Crystal record: TaWSi3C5 (P3m1)

The starting structure is that of SiC (P3m1), with 1/5 of the Si replaced by Ta and 1/5 of the Si replaced by W in one ordered arrangement.

How was it computed?
r2SCAN: meta-GGA DFT (VASP), gave the structure
HSE06: hybrid DFT (VASP), at the r2SCAN geometry
PBEsol: plane-wave DFT (VASP), relaxed for itself

Computing times, on virtual CPUs of a shared Intel Xeon server
Method | k-points | One run
r2SCAN (VASP) | 11×11×2 | not given
r2SCAN (GPAW) | 11×11×2 | 3.6 min on 2 CPUs
PBEsol (VASP) | 11×11×2 | not given
MVS (VASP) | 11×11×2 | not given
r2SCAN+rVV10 (VASP) | 11×11×2 | not given
HSE06 (VASP) | 16×16×4 | not given
RPA@PBEsol (VASP) | n/a | not given
One run is the wall time to compute the 10-atom cell from scratch, at fixed geometry with those k-points, plus any analysis of its bands, orbitals and charges, which differs between methods. HSE06 (VASP) takes its exact exchange from every second k-point along each axis. The RPA's time for a cell covers about twenty starts of its program, on the primitive cell and several k-meshes, which count as one run.

A machine-learned potential finds that this structure, once disturbed, distorts and gains at least 153 meV per atom. The formation energy's elemental references include diamond-cubic C. HSE06 tends to make a metal's bands too wide and its moments too large, so a GGA is often nearer to measurement. The density of states is a broadened average over interpolated bands, and can be 20% or more from the value at the Fermi level itself.

What does the calculation predict?
Property | Method and value
Formation energy (eV/atom) | r2SCAN gives −0.040, PBEsol gives 0.051
Volume per atom (Å³) | r2SCAN gives 11.60, PBEsol gives 11.52
Density of states at E_F (states/eV per atom) | r2SCAN gives 0.21, HSE06 gives 0.14, PBEsol gives 0.24

It has no band gap in r2SCAN, and the states at the Fermi level are mainly W d and Ta d. It has none in HSE06 either.

What is known of its stability?
At 0 K, the machine-learned potential PET-OMat-S finds it unstable, with imaginary vibration in a supercell of 40 atoms (down to 42i cm⁻¹). The RPA's numerical error is about 5 meV per atom in a crystal with a clear gap and 15 in one without (40 in a magnetic metal), or at times three times that, so it doesn't resolve smaller differences. In RPA@PBEsol (VASP), at the r2SCAN geometry and so with some strain energy, this crystal's formation energy from the elements is 0.026 eV/atom.

Where are the atoms?
data_TaWSi3C5
_symmetry_space_group_name_H-M 'P3m1'
_symmetry_Int_Tables_number 156
_cell_length_a 3.146
_cell_length_b 3.146
_cell_length_c 13.533
_cell_angle_alpha 90
_cell_angle_beta 90
_cell_angle_gamma 120
loop_
_atom_site_label
_atom_site_fract_x
_atom_site_fract_y
_atom_site_fract_z
C1 0 0 0.9248
C2 0.6667 0.3333 0.3711
C3 0.3333 0.6667 0.1474
C4 0 0 0.556
C5 0.3333 0.6667 0.7419
Si1 0 0 0.414
Si2 0 0 0.7858
Si3 0.3333 0.6667 0.5999
Ta1 0.3333 0.6667 0.9947
W1 0.6667 0.3333 0.2143